Relaxed structures: Sn

In pure Sn, every Sn atom was replaced by Si, Ge or Bi. Each began in the structure of Sn, and the atoms and the lattice relaxed within its symmetry.

Bi (I41/amd), unstable to distortion according to a learned potential, relaxed in PBEsol (VASP):
{"group": "I4_1/amd", "origin": 2, "cell": {"a": 6.27, "c": 3.293}, "sites": [["Bi", "4a", 0, 0.25, 0.875]]}
